Relaxed structures: Rh2Ni

Films of Rh2Ni were cut with (001) or (010) faces. Each has the bulk's composition, and bare surfaces. Indices refer to the conventional cell of the ordered crystal (Pmmn). On the cubic axes of the simpler crystal in which Ni and Rh aren't told apart, (001) is of the type {110} and (010) is of the type {100}. The in-plane lattice was held at the bulk's, and all atoms relaxed.

Rh2Ni (Pmmn), spin-polarized, relaxed in PBEsol:
{"group": "Pmmn", "origin": 2, "cell": {"a": 2.637, "b": 3.692, "c": 7.766}, "sites": [["Ni", "2a", 0.25, 0.25, 0.9212], ["Rh", "2a", 0.25, 0.25, 0.2385], ["Rh", "2a", 0.25, 0.25, 0.5884]]}

Rh2Ni (Pmmn), spin-polarized, relaxed in r2SCAN+rVV10:
{"group": "Pmmn", "origin": 2, "cell": {"a": 2.641, "b": 3.695, "c": 7.822}, "sites": [["Ni", "2a", 0.25, 0.25, 0.9216], ["Rh", "2a", 0.25, 0.25, 0.2373], ["Rh", "2a", 0.25, 0.25, 0.5887]]}

The (001) surface of Rh2Ni (Pmmn), 15.5 Å film, spin-polarized, relaxed in r2SCAN:
12
Lattice="2.6501 0 0 0 3.7084 0 0 0 27.161" pbc="T T F"
Rh 1.325 1.854 6.533
Rh 0 0 7.76
Ni 1.325 1.854 9.048
Ni 0 0 10.271
Rh 1.325 1.854 11.515
Rh 0 0 12.877
Rh 1.325 1.854 14.284
Rh 0 0 15.646
Ni 1.325 1.854 16.89
Ni 0 0 18.113
Rh 1.325 1.854 19.401
Rh 0 0 20.628

The (001) surface of Rh2Ni (Pmmn), 15.5 Å film, spin-polarized, relaxed in PBEsol:
12
Lattice="2.6365 0 0 0 3.6917 0 0 0 27.161" pbc="T T F"
Rh 1.318 1.846 6.629
Rh 0 0 7.799
Ni 1.318 1.846 9.111
Ni 0 0 10.306
Rh 1.318 1.846 11.551
Rh 0 0 12.893
Rh 1.318 1.846 14.268
Rh 0 0 15.61
Ni 1.318 1.846 16.855
Ni 0 0 18.05
Rh 1.318 1.846 19.362
Rh 0 0 20.532

The (001) surface of Rh2Ni (Pmmn), 15.5 Å film, spin-polarized, relaxed in r2SCAN+rVV10:
12
Lattice="2.6412 0 0 0 3.6954 0 0 0 27.161" pbc="T T F"
Rh 1.321 1.848 6.551
Rh 0 0 7.781
Ni 1.321 1.848 9.062
Ni 0 0 10.282
Rh 1.321 1.848 11.522
Rh 0 0 12.881
Rh 1.321 1.848 14.28
Rh 0 0 15.639
Ni 1.321 1.848 16.879
Ni 0 0 18.099
Rh 1.321 1.848 19.381
Rh 0 0 20.61

The (010) surface of Rh2Ni (Pmmn), 9.2 Å film, spin-polarized, relaxed in r2SCAN:
15
Lattice="7.8487 0 0 0 2.6501 0 0 0 20.3829" pbc="T T F"
Rh 1.856 0 6.507
Rh 4.624 0 6.506
Ni 7.24 0 6.642
Ni 0.633 1.325 8.338
Rh 3.22 1.325 8.303
Rh 5.972 1.325 8.336
Rh 1.887 0 10.191
Rh 4.604 0 10.191
Ni 7.231 0 10.191
Ni 0.633 1.325 12.045
Rh 5.972 1.325 12.047
Rh 3.22 1.325 12.08
Ni 7.24 0 13.741
Rh 1.856 0 13.876
Rh 4.624 0 13.877

The (010) surface of Rh2Ni (Pmmn), 9.2 Å film, spin-polarized, relaxed in PBEsol:
15
Lattice="7.7654 0 0 0 2.6365 0 0 0 20.3829" pbc="T T F"
Rh 4.555 0 6.529
Rh 1.852 0 6.559
Ni 7.172 0 6.653
Rh 3.204 1.318 8.326
Rh 5.892 1.318 8.328
Ni 0.618 1.318 8.361
Rh 1.88 0 10.191
Rh 4.558 0 10.191
Ni 7.144 0 10.191
Ni 0.618 1.318 12.021
Rh 3.204 1.318 12.057
Rh 5.892 1.318 12.055
Ni 7.172 0 13.73
Rh 1.852 0 13.824
Rh 4.555 0 13.854

The (010) surface of Rh2Ni (Pmmn), 9.2 Å film, spin-polarized, relaxed in r2SCAN+rVV10:
15
Lattice="7.8216 0 0 0 2.6412 0 0 0 20.3829" pbc="T T F"
Rh 1.851 0 6.521
Rh 4.602 0 6.521
Ni 7.217 0 6.646
Ni 0.628 1.321 8.345
Rh 3.213 1.321 8.315
Rh 5.951 1.321 8.339
Rh 1.881 0 10.191
Rh 4.589 0 10.191
Ni 7.205 0 10.191
Ni 0.628 1.321 12.038
Rh 5.951 1.321 12.044
Rh 3.213 1.321 12.068
Ni 7.217 0 13.737
Rh 1.851 0 13.862
Rh 4.602 0 13.862
